Relaxed structures: HfTiN2

Films of HfTiN2 with (110) faces were cut to different thicknesses. Each has the bulk's composition, and bare surfaces. Indices refer to the conventional cell of the ordered crystal (P4/mmm). On the cubic axes of the simpler crystal in which Ti and Hf aren't told apart, (110) is of the type {100}. The in-plane lattice was held at the bulk's, and all atoms relaxed.

The (110) surface of HfTiN2 (P4/mmm), 11.1 Å film, relaxed in PBE (VASP):
20
Lattice="4.4044 0 0 0 4.4221 0 0 0 21.8442" pbc="T T F"
N 0 0 6.457
N 2.202 2.211 6.459
Hf 0 2.211 6.566
Ti 2.202 0 6.698
Hf 0 0 8.731
N 0 2.211 8.68
Ti 2.202 2.211 8.714
N 2.202 0 8.751
N 0 0 10.922
Ti 2.202 0 10.922
Hf 0 2.211 10.922
N 2.202 2.211 10.922
Hf 0 0 13.113
N 2.202 0 13.093
Ti 2.202 2.211 13.131
N 0 2.211 13.164
Ti 2.202 0 15.146
Hf 0 2.211 15.278
N 0 0 15.388
N 2.202 2.211 15.385
